Ba2CaTaSe6 (C2/m)

Ba2CaTaSe6 was modelled from Ba2CaTaO6 (C2/m) by replacing O by Se.

VASP relaxed the cell in r2SCAN, with PBE PAW potentials (Ca_sv, Se, Ba_sv_GW, Ta_pv), a 520 eV cutoff, Gaussian smearing of 0.1 eV. That geometry also served for the hybrid HSE06 (VASP). A copy was also relaxed with PBEsol (VASP) and the machine-learned potential SevenNet-0.

Computing times, on virtual CPUs of a shared Intel Xeon server
Method | k-points | One run
r2SCAN (VASP) | 6×6×6 | not given
r2SCAN (GPAW) | 6×6×6 | 17 min on 8 CPUs
PBEsol (VASP) | 6×6×6 | not given
OFR2 (VASP) | 6×6×6 | not given
HSE06 (VASP) | 6×6×6 | not given
SevenNet-0 | n/a | under 1 s on 1 CPU
One run is the wall time to compute the 10-atom cell from scratch, at fixed geometry with those k-points, plus any analysis of its bands, orbitals and charges, which differs between methods. HSE06 (VASP) takes its exact exchange from every second k-point along each axis.

A machine-learned potential finds that this structure, once disturbed, distorts and gains at least 33 meV per atom. HSE06 tends to make a metal's bands too wide and its moments too large, so a GGA is often nearer to measurement. The density of states is a broadened average over interpolated bands, and can be 20% or more from the value at the Fermi level itself.

Monoclinic, C2/m (No. 12), with a = 12.954 Å, b = 6.950 Å, c = 7.956 Å, β = 125.3°
Se 4i (0.2663, 0, 0.182), 8j (0.0502, 0.251, 0.321)
Ca 2a (0, 0, 0)
Ba 4i (0.2411, 0, 0.749)
Ta 2d (0, 1/2, 1/2)

Method | Formation energy (eV/atom) | Volume per atom (Å³) | Density of states at E_F (states/eV per atom)
r2SCAN | −1.622 | 29.22 | 0.47
HSE06 | n/a | n/a | 0.24
PBEsol | −1.388 | 27.97 | 0.32
SevenNet-0 | −1.460 | 30.25 | n/a

It has no band gap in r2SCAN, and the states at the Fermi level are mainly Se p. It has none in HSE06 either.

At 0 K, SevenNet-0 finds almost no stiffness against one strain.